Relaxed structures: Cd2Hg2S3Te

In Cd2Hg2S3Te, every Cd atom was replaced by Mg, Mn, Zn or Pb. Each began in the structure of Cd2Hg2S3Te, and the atoms and the lattice relaxed within its symmetry.

Cd2Hg2S3Te (Pmmm), unstable to distortion according to a learned potential, relaxed in PBEsol (VASP):
{"group": "Pmmm", "cell": {"a": 3.905, "b": 5.698, "c": 7.89}, "sites": [["Cd", "1f", 0.5, 0.5, 0], ["Cd", "1h", 0.5, 0.5, 0.5], ["Hg", "2q", 0, 0, 0.271], ["S", "1d", 0.5, 0, 0.5], ["S", "2r", 0, 0.5, 0.2589], ["Te", "1b", 0.5, 0, 0]]}

Cd2Hg2S3Te (Pmmm), unstable to distortion according to a learned potential, relaxed in TM (VASP):
{"group": "Pmmm", "cell": {"a": 3.915, "b": 5.741, "c": 7.896}, "sites": [["Cd", "1f", 0.5, 0.5, 0], ["Cd", "1h", 0.5, 0.5, 0.5], ["Hg", "2q", 0, 0, 0.2705], ["S", "1d", 0.5, 0, 0.5], ["S", "2r", 0, 0.5, 0.2581], ["Te", "1b", 0.5, 0, 0]]}

Mg2Hg2S3Te (Pmmm), unstable to distortion according to a learned potential, relaxed in PBEsol (VASP):
{"group": "Pmmm", "cell": {"a": 3.85, "b": 5.677, "c": 7.771}, "sites": [["Hg", "2q", 0, 0, 0.2703], ["Mg", "1f", 0.5, 0.5, 0], ["Mg", "1h", 0.5, 0.5, 0.5], ["S", "1d", 0.5, 0, 0.5], ["S", "2r", 0, 0.5, 0.2572], ["Te", "1b", 0.5, 0, 0]]}

Mn2Hg2S3Te (Pmmm), spin-polarized, not the ground state, unstable to distortion according to a learned potential, relaxed in PBEsol (VASP):
{"group": "Pmmm", "cell": {"a": 3.83, "b": 5.593, "c": 7.722}, "sites": [["Hg", "2q", 0, 0, 0.2709], ["Mn", "1f", 0.5, 0.5, 0], ["Mn", "1h", 0.5, 0.5, 0.5], ["S", "1d", 0.5, 0, 0.5], ["S", "2r", 0, 0.5, 0.2591], ["Te", "1b", 0.5, 0, 0]]}

Zn2Hg2S3Te (Pmmm), unstable to distortion according to a learned potential, relaxed in PBEsol (VASP):
{"group": "Pmmm", "cell": {"a": 3.844, "b": 5.406, "c": 7.795}, "sites": [["Hg", "2q", 0, 0, 0.2717], ["S", "1d", 0.5, 0, 0.5], ["S", "2r", 0, 0.5, 0.2671], ["Te", "1b", 0.5, 0, 0], ["Zn", "1f", 0.5, 0.5, 0], ["Zn", "1h", 0.5, 0.5, 0.5]]}

Pb2Hg2S3Te (Pmmm), unstable to distortion according to a learned potential, relaxed in PBEsol (VASP):
{"group": "Pmmm", "cell": {"a": 4.069, "b": 5.96, "c": 8.177}, "sites": [["Hg", "2q", 0, 0, 0.2704], ["Pb", "1f", 0.5, 0.5, 0], ["Pb", "1h", 0.5, 0.5, 0.5], ["S", "1d", 0.5, 0, 0.5], ["S", "2r", 0, 0.5, 0.2506], ["Te", "1b", 0.5, 0, 0]]}

Pb2Hg2S3Te (Pmmm), unstable to distortion according to a learned potential, relaxed in TM (VASP):
{"group": "Pmmm", "cell": {"a": 4.101, "b": 5.975, "c": 8.211}, "sites": [["Hg", "2q", 0, 0, 0.27], ["Pb", "1f", 0.5, 0.5, 0], ["Pb", "1h", 0.5, 0.5, 0.5], ["S", "1d", 0.5, 0, 0.5], ["S", "2r", 0, 0.5, 0.2501], ["Te", "1b", 0.5, 0, 0]]}

Pb2Hg2S3Te (Pmmm), held on the lattice of Cd2Hg2S3Te, relaxed in r2SCAN (VASP):
{"group": "Pmmm", "cell": {"a": 3.939, "b": 5.816, "c": 7.938}, "sites": [["Hg", "2q", 0, 0, 0.2695], ["Pb", "1f", 0.5, 0.5, 0], ["Pb", "1h", 0.5, 0.5, 0.5], ["S", "1d", 0.5, 0, 0.5], ["S", "2r", 0, 0.5, 0.2504], ["Te", "1b", 0.5, 0, 0]]}

Pb2Hg2S3Te (Pmmm), held on the lattice of Cd2Hg2S3Te, relaxed in PBEsol (VASP):
{"group": "Pmmm", "cell": {"a": 3.905, "b": 5.698, "c": 7.89}, "sites": [["Hg", "2q", 0, 0, 0.2702], ["Pb", "1f", 0.5, 0.5, 0], ["Pb", "1h", 0.5, 0.5, 0.5], ["S", "1d", 0.5, 0, 0.5], ["S", "2r", 0, 0.5, 0.2505], ["Te", "1b", 0.5, 0, 0]]}
